Crystal record: ZrTi3Pd4In2Sb2 (C2)

This crystal was modelled from Ti2Ni2InSb (I-42d) by replacing 25% of the Ti by Zr in an ordered pattern, then replacing Ni by Pd.

How was it computed?
Structure relaxed by HSE06 in a DFT program. Relaxed separately: r2SCAN and the machine-learned potential PET-OMat-S.

Computing times, on virtual CPUs of a shared Intel Xeon server
Method | k-points | One run
HSE06 | 4×4×4 | 5.3 min on 4 CPUs
r2SCAN | 6×6×6 | 3 min on 6 CPUs
r2SCAN+rVV10 | 6×6×6 | 4.2 min on 2 CPUs
r2SCAN0 | 3×3×3 | 4.5 min on 2 CPUs
PET-OMat-S | n/a | under 1 s on 1 CPU
One run is the wall time to compute the 12-atom cell from scratch, at fixed geometry with those k-points, plus any analysis of its bands, orbitals and charges, which differs between methods. Semilocal runs correct the energies, forces and stresses of HSE06 for a coarse k-mesh, and a single run's time leaves them out.

Spin-orbit coupling is left out of the properties listed below, though the crystal holds Sb.

Where are the atoms?
The crystal is monoclinic (C2). Its primitive cell in POSCAR format:
ZrTi3Pd4In2Sb2
1.0
-3.1008 3.092 6.2241
3.1008 -3.092 6.2241
3.0998 3.0909 -6.2241
Zr Ti Pd In Sb
1 3 4 2 2
Direct
0.9965 0.4965 0.5
0.5048 0.0048 0.5
0.7553 0.7553 0
0.2449 0.2449 0
0.6114 0.6277 0.4928
0.3817 0.874 0.0023
0.1349 0.1187 0.5072
0.8717 0.3795 0.9977
0.7503 0.2503 0.5
0 0 0
0.2489 0.7489 0.5
0.4996 0.4996 0

What is known of its stability?
At 0 K, PET-OMat-S finds no imaginary vibration at the zone centre.

What does the calculation predict?
Band gap (eV): HSE06 gives 0.70, r2SCAN gives 0.52
Formation energy (eV/atom): HSE06 gives −0.719, r2SCAN gives −0.657, PET-OMat-S gives −0.561
Volume per atom (Å³): HSE06 gives 19.88, r2SCAN gives 20.10, PET-OMat-S gives 20.41
Bulk modulus (GPa): PET-OMat-S gives 115

In HSE06 the gap is direct. r2SCAN0 typically makes a semiconductor's gap 0.7 eV too wide. The hybrid r2SCAN0 in a DFT program disagrees on the band gap, giving 1.40 eV.